Crystal record: InAl4Sb2As3 (I-4m2)

This crystal was built from InAl4P2As3 (I-4m2; itself made from AlAs by substitution) by replacing P by Sb.

Method
The geometry is from r2SCAN (our DFT code, 500 eV cutoff) under symmetry constraints. Values from the hybrid HSE06 (our DFT code) and PBEsol (our DFT code) follow a separate relaxation.

Computing times, on virtual CPUs of a shared AMD EPYC server
Method | k-points | One run
r2SCAN (our DFT code) | 6×6×6 | 74 s on 1 CPU
r2SCAN (VASP) | 6×6×6 | not given
PBEsol (our DFT code) | 6×6×6 | 49 s on 1 CPU
r2SCAN+SOC (our DFT code) | 6×6×6 | 77 s on 2 CPUs
HSE06 (our DFT code) | 6×6×6 | 57 s on 8 CPUs
r2SCANh+SOC (our DFT code) | 4×4×4 | 3.6 min on 12 CPUs
One run is the wall time to compute the 10-atom cell from scratch, at fixed geometry with those k-points, plus any analysis of its bands, orbitals and charges, which differs between methods. Semilocal runs correct the energies, forces and stresses of r2SCANh+SOC (our DFT code) for a coarse k-mesh, and a single run's time leaves them out.

Spin-orbit coupling is left out of the properties listed below, though the crystal holds Sb.

Structure
The crystal is tetragonal (I-4m2). Its primitive cell in JSON:
{"lattice_angstrom": [[0.0, -4.2146, 0.0], [-4.2146, 0.0, 0.0], [2.1073, -2.1073, -14.9162]], "species": ["Al", "Al", "Al", "Al", "Sb", "Sb", "As", "As", "As", "In"], "fractional": [[0.7957, 0.2043, 0.4087], [0.2043, 0.7957, 0.5913], [0.5979, 0.4021, 0.8042], [0.4021, 0.5979, 0.1958], [0.6511, 0.8489, 0.6977], [0.8489, 0.6511, 0.3023], [0.25, 0.25, 0.5], [0.0531, 0.4469, 0.8938], [0.4469, 0.0531, 0.1062], [0.0, 0.0, 0.0]]}

Properties
Property | Method and value
Band gap (eV) | r2SCAN gives 1.10, HSE06 gives 1.36, PBEsol gives 0.64
Formation energy (eV/atom) | r2SCAN gives −0.409, HSE06 gives −0.409, PBEsol gives −0.236
Volume per atom (Å³) | r2SCAN gives 26.50, HSE06 gives 26.47, PBEsol gives 26.31
Bulk modulus (GPa) | r2SCAN gives 63, HSE06 gives 63, PBEsol gives 60

In r2SCAN the gap is direct; the valence edge is mainly Sb p and As p.

Stability
At 0 K, PBEsol finds no imaginary vibration at the zone centre.